Relaxed structures: In3Al4P6As

One point defect at a time was put into In3Al4P6As: P vacancy (site 1 of 6); In vacancy (site 2 of 3); In vacancy (site 3 of 3). The perfect cell has 42 atoms. Its lattice was held, and the atoms relaxed.

In3Al4P6As (Cm), relaxed in r2SCAN+D4:
{"group": "Cm", "cell": {"a": 13.274, "b": 4.006, "c": 12.038, "beta": 95.8}, "sites": [["Al", "2a", 0.0707, 0.5, 0.2833], ["Al", "2a", 0.2789, 0, 0.1517], ["Al", "2a", 0.36, 0.5, 0.419], ["Al", "2a", 0.497, 0.5, 0.0042], ["As", "2a", 0.457, 0, 0.1089], ["In", "2a", 0.1472, 0, 0.5611], ["In", "2a", 0.2148, 0.5, 0.8687], ["In", "2a", 0.4305, 0, 0.7113], ["P", "2a", 0.0318, 0, 0.3787], ["P", "2a", 0.1148, 0.5, 0.6786], ["P", "2a", 0.1717, 0, 0.9829], ["P", "2a", 0.2461, 0.5, 0.2523], ["P", "2a", 0.3308, 0, 0.5189], ["P", "2a", 0.3984, 0.5, 0.8304]]}

A neutral P vacancy (site 1 of 6) in In3Al4P6As (Cm), 42-atom cell, relaxed in r2SCAN:
41
Lattice="-6.6553 6.0281 0.0016 6.6553 6.0281 -0.0016 1.213 0 -12.0192" pbc="T T T"
Al 7.506 6.028 -11.981
As 0.537 2.041 -10.721
As 0.546 6.028 -10.747
As 0.537 10.015 -10.721
Al -1.889 6.028 -10.407
Al 4.72 4.029 -10.233
Al 4.72 8.027 -10.233
P -2.463 4.059 -9.082
P -2.463 7.997 -9.082
P 4.195 6.028 -8.996
Al 1.832 1.993 -8.61
Al 1.82 6.028 -8.6
Al 1.832 10.064 -8.61
P 1.202 4.004 -7.459
P 1.202 8.052 -7.459
P -5.466 6.028 -7.44
Al -1.152 4.048 -7.029
Al 5.497 6.028 -6.982
Al -1.152 8.008 -7.029
P -1.661 2.036 -5.81
P 4.994 3.992 -5.811
P -1.681 6.028 -5.796
In 2.509 3.957 -5.219
In -4.188 6.028 -5.203
In 2.509 8.099 -5.219
P 1.918 6.028 -3.902
P 1.971 1.981 -3.713
P 1.971 10.075 -3.713
In -0.544 2.078 -3.491
In -0.575 6.028 -3.466
In -0.544 9.978 -3.491
P 5.519 6.028 -2.13
P -1.215 4.039 -2.035
P -1.215 8.017 -2.035
In 3.004 6.028 -1.625
In -3.694 4.345 -1.264
In -3.694 7.712 -1.264
P 2.342 3.995 -0.257
P 2.342 8.061 -0.257
Al -0.002 4.039 -0.024
Al -0.002 8.017 -0.024

A neutral P vacancy (site 1 of 6) in In3Al4P6As (Cm), 42-atom cell, relaxed in PBEsol:
41
Lattice="-6.6417 6.0144 0.0033 6.6417 6.0144 -0.0033 1.2135 0 -11.9728" pbc="T T T"
Al 7.614 6.014 -11.96
As 0.55 2.031 -10.687
As 0.531 6.014 -10.705
As 0.55 9.998 -10.687
Al -1.912 6.014 -10.394
Al 4.721 4.025 -10.198
Al 4.721 8.003 -10.198
P -2.452 4.051 -9.055
P -2.452 7.978 -9.055
P 4.185 6.014 -8.961
Al 1.836 1.992 -8.574
Al 1.814 6.014 -8.561
Al 1.836 10.037 -8.574
P 1.202 3.995 -7.419
P -5.45 6.014 -7.403
P 1.202 8.034 -7.419
Al -1.152 4.044 -7.003
Al 5.487 6.014 -6.953
Al -1.152 7.985 -7.003
P 4.979 3.98 -5.79
P -1.685 6.014 -5.762
P 4.979 8.049 -5.79
In 2.504 3.95 -5.192
In -4.186 6.014 -5.172
In 2.504 8.079 -5.192
P 1.915 6.014 -3.877
P 1.962 1.979 -3.688
P 1.962 10.05 -3.688
In -0.55 2.076 -3.481
In -0.55 9.953 -3.481
In -0.575 6.014 -3.445
P 5.524 6.014 -2.132
P -1.239 4.032 -2.029
P -1.239 7.997 -2.029
In 3.026 6.014 -1.617
In -3.708 4.338 -1.249
In -3.708 7.691 -1.249
P 2.34 3.989 -0.265
P 2.34 8.04 -0.265
Al -0.006 4.033 -0.027
Al -0.006 7.996 -0.027

A neutral P vacancy (site 1 of 6) in In3Al4P6As (Cm), 42-atom cell, relaxed in r2SCAN+D4:
41
Lattice="-6.6371 6.0094 0.0029 6.6371 6.0094 -0.0029 1.2119 0 -11.9771" pbc="T T T"
Al 7.52 6.009 -11.945
As 0.541 2.032 -10.685
As 0.539 6.009 -10.708
As 0.541 9.987 -10.685
Al -1.895 6.009 -10.392
Al 4.712 4.018 -10.197
Al 4.712 8.001 -10.197
P -2.453 4.049 -9.056
P -2.453 7.97 -9.056
P 4.184 6.009 -8.964
Al 1.832 1.987 -8.58
Al 1.815 6.009 -8.569
Al 1.832 10.032 -8.58
P 1.2 3.992 -7.432
P -5.449 6.009 -7.412
P 1.2 8.027 -7.432
Al -1.149 4.037 -7.009
Al 5.484 6.009 -6.958
Al -1.149 7.982 -7.009
P -1.655 2.031 -5.792
P -1.677 6.009 -5.776
P -1.655 9.988 -5.792
In 2.504 3.944 -5.2
In -4.177 6.009 -5.181
In 2.504 8.075 -5.2
P 1.913 6.009 -3.887
P 1.966 1.975 -3.692
P 1.966 10.043 -3.692
In -0.545 2.073 -3.48
In -0.575 6.009 -3.453
In -0.545 9.946 -3.48
P 5.51 6.009 -2.124
P -1.219 4.028 -2.025
P -1.219 7.991 -2.025
In 3.004 6.009 -1.62
In -3.689 4.33 -1.249
In -3.689 7.688 -1.249
P 2.335 3.986 -0.256
P 2.335 8.033 -0.256
Al -0.004 4.028 -0.021
Al -0.004 7.991 -0.021

A neutral In vacancy (site 2 of 3) in In3Al4P6As (Cm), 42-atom cell, spin-polarized, relaxed in r2SCAN:
41
Lattice="-6.6553 6.0281 0.0016 6.6553 6.0281 -0.0016 1.213 0 -12.0192" pbc="T T T"
Al 7.809 6.028 -11.994
As 0.512 2.014 -10.725
As 0.53 6.028 -10.702
As 0.512 10.042 -10.725
Al 4.744 4.027 -10.2
Al -1.906 6.028 -10.209
Al 4.744 8.029 -10.2
P -2.474 4.02 -8.992
P 4.182 6.028 -8.968
P -2.474 8.036 -8.992
Al 1.808 2.006 -8.618
Al 1.801 6.028 -8.599
Al 1.808 10.05 -8.618
P 1.175 4.005 -7.456
P -5.484 6.028 -7.452
P 1.175 8.051 -7.456
Al -1.161 3.975 -6.985
Al 5.485 6.028 -6.951
Al -1.161 8.081 -6.985
P -1.728 6.028 -5.915
P 4.964 4.029 -5.739
P 4.964 8.027 -5.739
In 2.444 4.015 -5.239
In -4.179 6.028 -5.233
In 2.444 8.041 -5.239
P 1.914 2.005 -3.819
P 1.811 6.028 -3.831
P 1.914 10.052 -3.819
In -0.578 2.119 -3.419
In -0.578 9.937 -3.419
P -1.054 4.266 -2.12
P 5.471 6.028 -2.07
P -1.054 7.791 -2.12
In -3.516 4.048 -1.578
In 2.967 6.028 -1.566
In -3.516 8.008 -1.578
P 2.324 3.989 -0.21
P -4.355 6.028 -0.212
P 2.324 8.067 -0.21
Al -0.048 4.033 -0.006
Al -0.048 8.024 -0.006

A neutral In vacancy (site 2 of 3) in In3Al4P6As (Cm), 42-atom cell, spin-polarized, relaxed in PBEsol (doubtful):
41
Lattice="-6.6417 6.0144 0.0033 6.6417 6.0144 -0.0033 1.2135 0 -11.9728" pbc="T T T"
As 0.519 2.009 -10.69
As 0.535 6.014 -10.663
As 0.519 10.02 -10.69
Al 4.739 4.024 -10.163
Al -1.907 6.014 -10.177
Al 4.739 8.005 -10.163
P -2.452 4.013 -8.951
P -2.452 8.016 -8.951
P 4.19 6.014 -8.921
Al 1.828 2.001 -8.572
Al 1.804 6.014 -8.552
Al 1.828 10.027 -8.572
P 1.175 3.991 -7.423
P -5.422 6.014 -7.39
P 1.175 8.038 -7.423
Al -1.163 4.03 -6.914
Al 5.503 6.014 -6.896
Al -1.163 7.998 -6.914
P 4.939 4.011 -5.712
P 4.939 8.017 -5.712
P -1.485 6.014 -5.636
In 2.418 4.089 -5.19
In -3.998 6.014 -5.205
In 2.418 7.94 -5.19
P 1.926 2.005 -3.831
P 1.412 6.014 -3.848
P 1.926 10.024 -3.831
In -0.57 2.12 -3.413
In -0.57 9.908 -3.413
P -1.037 4.303 -2.144
P 5.398 6.014 -2.099
P -1.037 7.726 -2.144
In 2.849 6.014 -1.697
In -3.502 4.033 -1.59
In -3.502 7.996 -1.59
P 2.326 3.997 -0.239
P -4.351 6.014 -0.24
P 2.326 8.032 -0.239
Al -0.047 4.027 -0.021
Al 6.559 6.014 -0.01
Al -0.047 8.002 -0.021

A neutral In vacancy (site 2 of 3) in In3Al4P6As (Cm), 42-atom cell, spin-polarized, relaxed in r2SCAN+D4:
41
Lattice="-6.6371 6.0094 0.0029 6.6371 6.0094 -0.0029 1.2119 0 -11.9771" pbc="T T T"
Al 7.789 6.009 -11.956
As 0.512 2.011 -10.692
As 0.532 6.009 -10.667
As 0.512 10.008 -10.692
Al 4.735 4.013 -10.162
Al -1.897 6.009 -10.171
Al 4.735 8.005 -10.162
P -2.464 4.009 -8.956
P -2.464 8.009 -8.956
P 4.173 6.009 -8.937
Al 1.806 2.001 -8.59
Al 1.798 6.009 -8.569
Al 1.806 10.018 -8.59
P 1.172 3.992 -7.431
P -5.467 6.009 -7.427
P 1.172 8.027 -7.431
Al -1.157 3.966 -6.951
Al -1.157 8.053 -6.951
Al 5.472 6.009 -6.926
P -1.706 6.009 -5.866
P 4.946 4.019 -5.717
P 4.946 8 -5.717
In 2.431 4.009 -5.216
In -4.157 6.009 -5.217
In 2.431 8.01 -5.216
P 1.908 1.997 -3.806
P 1.767 6.009 -3.811
P 1.908 10.022 -3.806
In -0.577 2.114 -3.406
In -0.577 9.904 -3.406
P -1.043 4.272 -2.127
P 5.451 6.009 -2.066
P -1.043 7.747 -2.127
In -3.498 4.039 -1.574
In 2.953 6.009 -1.565
In -3.498 7.98 -1.574
P 2.321 3.973 -0.211
P -4.343 6.009 -0.21
P 2.321 8.045 -0.211
Al -0.046 4.022 -0.013
Al -0.046 7.996 -0.013

A neutral In vacancy (site 3 of 3) in In3Al4P6As (Cm), 42-atom cell, spin-polarized, relaxed in r2SCAN:
41
Lattice="-6.6553 6.0281 0.0016 6.6553 6.0281 -0.0016 1.213 0 -12.0192" pbc="T T T"
Al 1.169 4.017 -11.964
Al 7.84 6.028 -11.972
Al 1.169 8.039 -11.964
As 0.509 2.001 -10.69
As 0.509 6.028 -10.692
As 0.509 10.055 -10.69
Al 4.73 4.015 -10.207
Al -1.925 6.028 -10.197
Al 4.73 8.041 -10.207
P -2.478 4.014 -8.978
P 4.159 6.028 -8.996
P -2.478 8.042 -8.978
Al 1.813 2.037 -8.579
Al 1.794 6.028 -8.581
Al 1.813 10.019 -8.579
P -5.561 6.028 -7.557
P 1.166 4.027 -7.418
P 1.166 8.029 -7.418
Al -1.188 3.99 -6.963
Al 5.441 6.028 -6.964
Al -1.188 8.067 -6.963
P -1.6 6.028 -5.767
P 4.971 4.026 -5.745
P 4.971 8.03 -5.745
In 2.479 3.898 -5.21
In 2.479 8.158 -5.21
P 1.995 1.705 -3.99
P 1.995 10.351 -3.99
P 1.901 6.028 -3.873
In -0.46 1.974 -3.476
In -0.46 10.082 -3.476
In -0.596 6.028 -3.418
P -1.139 3.981 -2.034
P 5.497 6.028 -2.027
P -1.139 8.076 -2.034
In -3.673 4.032 -1.672
In -3.673 8.024 -1.672
In 3.002 6.028 -1.586
P 2.305 3.999 -0.229
P -4.329 6.028 -0.216
P 2.305 8.057 -0.229

A neutral In vacancy (site 3 of 3) in In3Al4P6As (Cm), 42-atom cell, spin-polarized, relaxed in PBEsol (doubtful):
41
Lattice="-6.6417 6.0144 0.0033 6.6417 6.0144 -0.0033 1.2135 0 -11.9728" pbc="T T T"
Al 1.176 4.009 -11.922
Al 7.828 6.014 -11.931
Al 1.176 8.02 -11.922
As 0.519 1.996 -10.641
As 0.517 6.014 -10.645
As 0.519 10.033 -10.641
Al 4.728 4.001 -10.166
Al 4.728 8.028 -10.166
Al -1.922 6.014 -10.147
P 4.177 6.014 -8.954
P -2.481 4.003 -8.941
P -2.481 8.026 -8.941
Al 1.796 1.973 -8.501
Al 1.811 6.014 -8.524
Al 1.796 10.056 -8.501
P 1.152 4.012 -7.386
P 1.152 8.017 -7.386
P -5.42 6.014 -7.316
Al -1.208 4.027 -6.909
Al 5.522 6.014 -6.936
Al -1.208 8.002 -6.909
P 4.963 4.012 -5.726
P -1.822 6.014 -5.726
P 4.963 8.017 -5.726
In 2.473 3.868 -5.199
In 2.473 8.161 -5.199
P 2.008 1.626 -4.015
P 2.008 10.403 -4.015
P 1.883 6.014 -3.883
In -0.446 1.974 -3.474
In -0.631 6.014 -3.489
In -0.446 10.055 -3.474
P -1.128 3.986 -2.048
P 5.485 6.014 -2.04
P -1.128 8.042 -2.048
In -3.662 4.028 -1.692
In -3.662 8 -1.692
In 2.986 6.014 -1.605
P 2.312 3.987 -0.251
P 2.312 8.042 -0.251
P -4.309 6.014 -0.232

A neutral In vacancy (site 3 of 3) in In3Al4P6As (Cm), 42-atom cell, spin-polarized, relaxed in r2SCAN+D4:
41
Lattice="-6.6371 6.0094 0.0029 6.6371 6.0094 -0.0029 1.2119 0 -11.9771" pbc="T T T"
Al 1.168 4.003 -11.919
Al 7.822 6.009 -11.93
Al 1.168 8.015 -11.919
As 0.51 6.009 -10.654
As 0.509 1.993 -10.648
As 0.509 10.026 -10.648
Al 4.719 4.001 -10.172
Al -1.917 6.009 -10.16
Al 4.719 8.017 -10.172
P 4.151 6.009 -8.966
P -2.472 4.002 -8.946
P -2.472 8.017 -8.946
Al 1.809 2.029 -8.542
Al 1.792 6.009 -8.549
Al 1.809 9.99 -8.542
P -5.535 6.009 -7.508
P 1.16 4.017 -7.389
P 1.16 8.002 -7.389
Al -1.188 3.98 -6.935
Al 5.43 6.009 -6.94
Al -1.188 8.038 -6.935
P 4.958 4.014 -5.725
P -1.619 6.009 -5.741
P 4.958 8.005 -5.725
In 2.473 3.881 -5.191
In 2.473 8.138 -5.191
P 1.998 1.676 -3.991
P 1.998 10.343 -3.991
P 1.894 6.009 -3.863
In -0.451 1.965 -3.467
In -0.451 10.054 -3.467
In -0.597 6.009 -3.409
P -1.133 3.965 -2.028
P 5.482 6.009 -2.02
P -1.133 8.054 -2.028
In -3.661 4.022 -1.674
In -3.661 7.997 -1.674
In 2.993 6.009 -1.582
P 2.299 3.984 -0.232
P -4.316 6.009 -0.216
P 2.299 8.035 -0.232
